Pb3ZrSn2O9 (Cm)

This crystal was built from Pb3ZrTi2O9 (Cm; itself made from PbTiO3 by substitution) by replacing Ti by Sn.

PBEsol: plane-wave DFT, gave the structure
HSEsol: hybrid DFT, at the PBEsol geometry
r2SCAN: meta-GGA DFT, at the PBEsol geometry

Computing times, on virtual CPUs of a shared Intel Xeon (Granite Rapids) server
Method | k-points | One run
PBEsol | 7×7×5 | 4.3 min on 2 CPUs
r2SCAN | 7×7×5 | 5.8 min on 1 CPU
HSEsol | 4×4×3 | 6.3 min on 2 CPUs
One run is the wall time to compute the 15-atom cell from scratch, at fixed geometry with those k-points, plus any analysis of its bands, orbitals and charges, which differs between methods.

The HSEsol k-mesh misses a band edge, which was reached by a step of 0.29 eV along the PBEsol bands. Spin-orbit coupling is left out of the properties listed below, though the crystal holds Pb.

The crystal is monoclinic, Cm (No. 8), with a = 10.180 Å, b = 5.806 Å, c = 7.122 Å, β = 90.5°. Its sites are O 4b (0.2496, 0.239, 0.017), 4b (0.0774, 0.262, 0.345), 2a (0.8316, 0, 0.369), 4b (0.4170, 0.261, 0.678), 2a (0.1691, 0, 0.694), 2a (0.5060, 0, 0.027); Sn 2a (0.6824, 0, 0.178), 2a (0.0154, 0, 0.512); Zr 2a (0.3526, 0, 0.843); Pb 2a (0.0518, 0, 0.000), 2a (0.3802, 0, 0.328), 2a (0.7130, 0, 0.659). Zr has 6 O at 2.03 to 2.14 Å; Sn has 6 O at 2.02 to 2.12 Å; Pb has 3 O at 2.40 to 2.51 Å.

At 0 K, PBEsol finds it unstable, with imaginary vibration at the zone centre (down to 27i cm⁻¹).

Band gap (eV): PBEsol gives 3.00, HSEsol gives 4.13, r2SCAN gives 3.55
Formation energy (eV/atom): PBEsol gives −1.824
Volume per atom (Å³): PBEsol gives 14.03
Highest TO phonon at Γ (cm⁻¹): PBEsol gives 776

In PBEsol the gap is direct; the valence edge is mainly O p and Pb s. The machine-learned potential MACE-MPA-0 has no result, as it relaxes the parent to another structure.